Trigonal LaNi2Sn from first principles

LaNi2Sn was derived from LaNi2In (R-3m) by replacing In by Sn.

Method
The geometry is from r2SCAN (our DFT code, 500 eV cutoff) under symmetry constraints. Values from the hybrid HSE06 (our DFT code) follow a separate relaxation.

Computing times, on virtual CPUs of a shared AMD EPYC server
Method | k-points | One run
r2SCAN (our DFT code) | 11×11×11 | 61 s on 1 CPU
MS-PBEl (VASP) | 11×11×11 | not given
r2SCAN+SOC (our DFT code) | 11×11×11 | 1.8 min on 1 CPU
HSE06 (our DFT code) | 9×9×9 | 40 s on 6 CPUs
HSE12s+SOC (our DFT code) | 9×9×9 | 2.3 min on 16 CPUs
PBEsol+DMFT (w2dynamics) | 12×12×12 | not given
One run is the wall time to compute the 4-atom cell from scratch, at fixed geometry with those k-points, plus any analysis of its bands, orbitals and charges, which differs between methods. DMFT's k-points and times are for primitive cells, which can have fewer atoms, and one run covers its bands and all the iterations of its loop.

The properties listed below are for a state with no moment on Ni. The plasma energy is the unscreened one, from the bands' slopes on the Fermi surface, which was sampled on a fine grid of its own, and not on the k-mesh. It is not the plasmon's energy, which is shifted by transitions between bands. Among metals that have been measured, Drude fits to optical data mostly come within 10% of such values for simple and noble metals. They are up to about 40% lower for transition metals and their compounds, and lower still for strongly correlated ones. The mean over directions is a root mean square. The resistivity is only the part that phonons cause in a perfect, ordered crystal, by the Boltzmann equation with harmonic phonons and no thermal expansion. In tests, half of 74 compounds measured 1.1 to 2 times r2SCAN's value, or 1.2 to 2.1 times PBEsol's, in part from their defects. A quarter measured more, carbides often several times as much, and a few about a third less than was computed. The mean over directions is the inverse of the mean conductivity, and is near a polycrystal's value. HSE06 tends to make a metal's bands too wide and its moments too large, so a GGA is often nearer to measurement.

Structure
Trigonal, R-3m (No. 166, hexagonal axes), with a = 4.393 Å, c = 14.495 Å
Ni 6c (0, 0, 0.1950)
Sn 3b (0, 0, 1/2)
La 3a (0, 0, 0)

Stability
At 0 K, r2SCAN finds no imaginary vibration in a supercell of 256 atoms.

Properties
Property | r2SCAN | HSE06
Formation energy (eV/atom) | −0.467 | −0.536
Volume per atom (Å³) | 20.19 | 20.07
Resistivity from phonons at 300 K (mean over directions), in μΩ cm | 32.0 | n/a
Drude plasma energy (mean over directions), in eV | 4.58 | n/a

It has no band gap in r2SCAN. It has none in HSE06 or HSE12s+SOC either. Dynamical mean-field theory (PBEsol+DMFT in w2dynamics; U = 8.5 eV and J = 0.93 eV on Ni d; no 4f states) describes the paramagnet at 600 K. Such results depend on U and J. The paramagnet is a Fermi liquid. It has a mass enhancement of 1.3 and no large unscreened d moment.